Relaxed structures: FeCo2Pd3

In FeCo2Pd3, a fraction x of the Pd atoms was replaced by Pt. Every composition used one cell of 12 atoms with 6 of these sites, and the atoms and the lattice relaxed.

FeCo2Pd3 (Cm), spin-polarized, relaxed in PBEsol:
{"group": "Cm", "cell": {"a": 4.623, "b": 2.66, "c": 12.61, "beta": 90.62}, "sites": [["Co", "2a", 0.0183, 0, 0.0071], ["Co", "2a", 0.3354, 0, 0.6714], ["Fe", "2a", 0.317, 0, 0.1547], ["Pd", "2a", 0.1598, 0.5, 0.3211], ["Pd", "2a", 0.1714, 0.5, 0.838], ["Pd", "2a", 0.498, 0.5, 0.5076]]}
